Relaxed structures: GeSi15

Shear strain was applied to GeSi15 between [0001] and [11-20]. The strain is the decrease of the right angle between them, in hundredths of a radian. Only the atoms relaxed in the strained cells.

GeSi15 (P3m1), +1.2% shear strain between [0001] and [11-20], relaxed in PBEsol (VASP):
16
Lattice="0.0115 1.9182 -3.3224 0.0115 1.9182 3.3224 25.3553 0.1522 0" pbc="T T T"
Si 3.541 1.936 -1.107
Ge 5.948 1.958 -1.107
Si 9.943 1.975 -1.107
Si 12.31 1.995 -1.107
Si 16.262 2.013 -1.107
Si 18.629 2.033 -1.107
Si 22.582 2.051 -1.107
Si 24.949 2.071 -1.107
Si 0.386 1.917 1.107
Si 2.754 1.937 1.107
Si 6.789 1.956 1.107
Si 9.151 1.976 1.107
Si 13.103 1.994 1.107
Si 15.47 2.014 1.107
Si 19.422 2.032 1.107
Si 21.789 2.052 1.107

GeSi15 (P3m1), +2.4% shear strain between [0001] and [11-20], relaxed in PBEsol (VASP):
16
Lattice="0.023 1.9182 -3.3224 0.023 1.9182 3.3224 25.3553 0.3044 0" pbc="T T T"
Si 3.552 1.954 -1.107
Ge 5.96 1.997 -1.107
Si 9.954 2.031 -1.107
Si 12.321 2.072 -1.107
Si 16.274 2.108 -1.107
Si 18.64 2.148 -1.107
Si 22.593 2.183 -1.107
Si 24.96 2.223 -1.107
Si 0.398 1.916 1.107
Si 2.765 1.956 1.107
Si 6.801 1.994 1.108
Si 9.162 2.034 1.107
Si 13.114 2.07 1.107
Si 15.481 2.11 1.107
Si 19.433 2.145 1.107
Si 21.8 2.186 1.107

GeSi15 (P3m1), +3.6% shear strain between [0001] and [11-20], relaxed in PBEsol (VASP):
16
Lattice="0.0345 1.9182 -3.3224 0.0345 1.9182 3.3224 25.3553 0.4566 0" pbc="T T T"
Si 3.564 1.972 -1.107
Ge 5.971 2.036 -1.107
Si 9.966 2.088 -1.107
Si 12.333 2.149 -1.107
Si 16.286 2.202 -1.107
Si 18.652 2.263 -1.107
Si 22.605 2.315 -1.107
Si 24.971 2.376 -1.107
Si 0.409 1.915 1.107
Si 2.777 1.975 1.107
Si 6.813 2.031 1.108
Si 9.174 2.091 1.107
Si 13.126 2.145 1.107
Si 15.492 2.206 1.107
Si 19.445 2.259 1.107
Si 21.812 2.319 1.107
